Computed properties of LaYGa2 (P4/mmm)

This crystal was built from LaYAl2 (P4/mmm) by replacing Al by Ga.

Method
Structure relaxed by r2SCAN in our DFT code. Relaxed separately: the hybrid HSE06 (our DFT code).

Computing times, on virtual CPUs of a shared Intel Xeon server
Method | k-points | One run
r2SCAN (our DFT code) | 11×11×5 | 63 s on 1 CPU
rMS-RPBEl (VASP) | 11×11×5 | not given
HSE06 (our DFT code) | 9×9×4 | 81 s on 2 CPUs
HISS (our DFT code) | 9×9×4 | 87 s on 2 CPUs
One run is the wall time to compute the 4-atom cell from scratch, at fixed geometry with those k-points, plus any analysis of its bands, orbitals and charges, which differs between methods.

The plasma energy is the unscreened one, from the bands' slopes on the Fermi surface, which was sampled on a fine grid of its own, and not on the k-mesh. It is not the plasmon's energy, which is shifted by transitions between bands. Among metals that have been measured, Drude fits to optical data mostly come within 10% of such values for simple and noble metals. They are up to about 40% lower for transition metals and their compounds, and lower still for strongly correlated ones. The mean over directions is a root mean square. The product ρλ of resistivity and mean free path follows from the Fermi surface alone, which was sampled on a fine grid of its own, and not on the k-mesh. It assumes one mean free path λ for all electrons, and gives neither ρ nor λ by itself. The smaller it is, the less resistivity a thin film's or wire's surfaces add. As a guide to real films it is rough: among metals that have been measured, fits to resistivity against thickness match it for some, and are larger for most, at times tenfold. The mean over directions is a harmonic one, and can be far from the value in any one direction: here the values in the basal plane and along c differ by a factor of up to 1.7. HSE06 tends to make a metal's bands too wide and its moments too large, so a GGA is often nearer to measurement.

Structure
data_LaYGa2
_symmetry_space_group_name_H-M 'P4/mmm'
_symmetry_Int_Tables_number 123
_cell_length_a 3.668
_cell_length_b 3.668
_cell_length_c 7.339
_cell_angle_alpha 90
_cell_angle_beta 90
_cell_angle_gamma 90
loop_
_atom_site_label
_atom_site_fract_x
_atom_site_fract_y
_atom_site_fract_z
Ga1 0.5 0.5 0.2741
Y1 0 0 0.5
La1 0 0 0

Properties
Method | Formation energy (eV/atom) | Volume per atom (Å³) | Drude plasma energy (mean over directions), in eV | Resistivity times mean free path, ρλ (mean over directions), in 10⁻¹⁶ Ω m²
r2SCAN | −0.658 | 24.69 | 3.86 | 19.9
HSE06 | −0.663 | 24.73 | n/a | n/a

It has no band gap in r2SCAN, and the states at the Fermi level are mainly Ga p, La d and Y d. It has none in HSE06 or HISS either.

Stability
At 0 K, PBEsol in our DFT code finds no imaginary vibration in a supercell of 128 atoms.